Relaxed structures: Ta8Sn

Films of Ta8Sn with (110) faces were cut to different thicknesses. Each has the bulk's composition, and bare surfaces. The in-plane lattice was held at the bulk's, and all atoms relaxed.

Ta8Sn (I4/mmm), relaxed in r2SCAN+SOC:
{"group": "I4/mmm", "cell": {"a": 9.839, "c": 3.427}, "sites": [["Sn", "2a", 0, 0, 0], ["Ta", "8h", 0.1706, 0.1706, 0.5], ["Ta", "8i", 0, 0.3344, 0]]}

The (110) surface of Ta8Sn (I4/mmm), 6.9 Å film, relaxed in r2SCAN:
9
Lattice="7.1748 -0.0165 0 -0.8065 3.3214 0 0 0 17.7471" pbc="T T F"
Ta 0 0 6.5
Ta 4.539 1.102 6.661
Ta 1.83 2.203 6.661
Ta 2.244 0.545 8.874
Sn -0.403 1.661 8.874
Ta 4.124 2.76 8.874
Ta 4.539 1.102 11.086
Ta 1.83 2.203 11.086
Ta 0 0 11.247

The (110) surface of Ta8Sn (I4/mmm), 6.9 Å film, relaxed in PBEsol:
9
Lattice="7.1437 0 0 -0.7954 3.276 0 0 0 17.7471" pbc="T T F"
Ta 0 0 6.504
Ta 4.521 1.098 6.667
Ta 1.827 2.178 6.667
Ta 2.243 0.545 8.874
Sn -0.398 1.638 8.874
Ta 4.106 2.731 8.874
Ta 4.521 1.098 11.081
Ta 1.827 2.178 11.081
Ta 0 0 11.243

The (110) surface of Ta8Sn (I4/mmm), 6.9 Å film, relaxed in r2SCAN+SOC:
9
Lattice="7.1652 -0.0233 0 -0.8085 3.3298 0 0 0 17.7471" pbc="T T F"
Ta 0 0 6.508
Ta 4.525 1.099 6.662
Ta 1.832 2.208 6.662
Ta 2.242 0.544 8.874
Sn -0.404 1.665 8.874
Ta 4.115 2.762 8.874
Ta 4.525 1.099 11.085
Ta 1.832 2.208 11.085
Ta 0 0 11.24

The (110) surface of Ta8Sn (I4/mmm), 13.9 Å film, relaxed in r2SCAN:
18
Lattice="7.1748 -0.0165 0 -0.8065 3.3214 0 0 0 24.6892" pbc="T T F"
Ta 0 0 6.631
Ta 4.498 1.092 6.595
Ta 1.87 2.213 6.595
Ta 2.273 0.552 8.795
Ta 4.095 2.753 8.795
Sn -0.403 1.661 8.955
Ta 4.505 1.094 11.175
Ta 1.864 2.211 11.175
Ta 0 0 11.267
Ta -0.403 1.661 13.422
Ta 2.267 0.55 13.514
Ta 4.101 2.754 13.514
Sn 0 0 15.734
Ta 4.498 1.092 15.894
Ta 1.87 2.213 15.894
Ta 2.274 0.552 18.095
Ta -0.403 1.661 18.059
Ta 4.095 2.753 18.095

The (110) surface of Ta8Sn (I4/mmm), 13.9 Å film, relaxed in PBEsol:
18
Lattice="7.1437 0 0 -0.7954 3.276 0 0 0 24.6892" pbc="T T F"
Ta 4.47 1.085 6.6
Ta 1.879 2.191 6.6
Ta 0 0 6.67
Ta 2.272 0.552 8.808
Ta 4.076 2.724 8.808
Sn -0.398 1.638 8.979
Ta 4.487 1.09 11.177
Ta 1.861 2.186 11.177
Ta 0 0 11.277
Ta -0.398 1.638 13.412
Ta 2.259 0.548 13.512
Ta 4.09 2.728 13.512
Sn 0 0 15.71
Ta 4.474 1.086 15.881
Ta 1.875 2.19 15.881
Ta -0.398 1.638 18.02
Ta 2.276 0.553 18.089
Ta 4.072 2.723 18.089

The (110) surface of Ta8Sn (I4/mmm), 13.9 Å film, relaxed in r2SCAN+SOC:
18
Lattice="7.1652 -0.0233 0 -0.8085 3.3298 0 0 0 24.6892" pbc="T T F"
Ta 0 0 6.628
Ta 4.493 1.091 6.608
Ta 1.864 2.216 6.608
Ta 2.27 0.551 8.805
Ta 4.087 2.755 8.805
Sn -0.404 1.665 8.95
Ta 4.498 1.092 11.178
Ta 1.858 2.214 11.178
Ta 0 0 11.264
Ta -0.404 1.665 13.425
Ta 2.263 0.549 13.511
Ta 4.094 2.757 13.511
Sn 0 0 15.739
Ta 4.491 1.09 15.884
Ta 1.866 2.216 15.884
Ta 2.268 0.551 18.081
Ta -0.404 1.665 18.061
Ta 4.088 2.756 18.081

The (110) surface of Ta8Sn (I4/mmm), 20.8 Å film, relaxed in r2SCAN:
27
Lattice="7.1748 -0.0165 0 -0.8065 3.3214 0 0 0 31.6312" pbc="T T F"
Ta 0 0 6.635
Ta 4.491 1.09 6.572
Ta 1.877 2.214 6.572
Ta 2.269 0.551 8.77
Ta 4.099 2.754 8.77
Sn -0.403 1.661 8.964
Ta 4.513 1.096 11.143
Ta 1.855 2.209 11.143
Ta 0 0 11.276
Ta 2.28 0.554 13.467
Ta -0.403 1.661 13.454
Ta 4.089 2.751 13.467
Sn 0 0 15.816
Ta 4.454 1.082 15.816
Ta 1.914 2.223 15.816
Ta 2.28 0.554 18.164
Ta -0.403 1.661 18.177
Ta 4.089 2.751 18.164
Ta 0 0 20.355
Ta 4.513 1.096 20.488
Ta 1.855 2.209 20.488
Sn -0.403 1.661 22.667
Ta 2.269 0.551 22.862
Ta 4.099 2.754 22.862
Ta 0 0 24.996
Ta 4.491 1.09 25.059
Ta 1.877 2.214 25.059

The (110) surface of Ta8Sn (I4/mmm), 20.8 Å film, relaxed in PBEsol:
27
Lattice="7.1437 0 0 -0.7954 3.276 0 0 0 31.6312" pbc="T T F"
Ta 4.461 1.083 6.584
Ta 1.887 2.193 6.584
Ta 0 0 6.694
Ta 2.268 0.551 8.791
Ta 4.08 2.725 8.791
Sn -0.398 1.638 9.009
Ta 4.498 1.092 11.163
Ta 1.851 2.184 11.163
Ta 0 0 11.305
Ta 2.273 0.552 13.478
Ta -0.398 1.638 13.463
Ta 4.076 2.724 13.478
Sn 0 0 15.816
Ta 4.434 1.077 15.816
Ta 1.914 2.199 15.816
Ta 2.273 0.552 18.153
Ta -0.398 1.638 18.168
Ta 4.076 2.724 18.153
Ta 0 0 20.326
Ta 4.498 1.092 20.468
Ta 1.851 2.184 20.468
Sn -0.398 1.638 22.623
Ta 2.268 0.551 22.84
Ta 4.08 2.725 22.84
Ta 0 0 24.938
Ta 4.461 1.083 25.047
Ta 1.887 2.193 25.047

The (110) surface of Ta8Sn (I4/mmm), 20.8 Å film, relaxed in r2SCAN+SOC:
27
Lattice="7.1652 -0.0233 0 -0.8085 3.3298 0 0 0 31.6312" pbc="T T F"
Ta 0 0 6.639
Ta 4.486 1.089 6.593
Ta 1.871 2.217 6.593
Ta 2.266 0.55 8.788
Ta 4.091 2.756 8.788
Sn -0.404 1.665 8.965
Ta 4.507 1.094 11.154
Ta 1.85 2.212 11.154
Ta 0 0 11.279
Ta 2.274 0.552 13.473
Ta -0.404 1.665 13.46
Ta 4.082 2.754 13.473
Sn 0 0 15.816
Ta 4.45 1.081 15.816
Ta 1.907 2.226 15.816
Ta 2.274 0.552 18.158
Ta -0.404 1.665 18.171
Ta 4.082 2.754 18.158
Ta 0 0 20.352
Ta 4.507 1.094 20.477
Ta 1.85 2.212 20.477
Sn -0.404 1.665 22.667
Ta 2.266 0.55 22.843
Ta 4.091 2.756 22.843
Ta 0 0 24.993
Ta 4.486 1.089 25.038
Ta 1.871 2.217 25.038
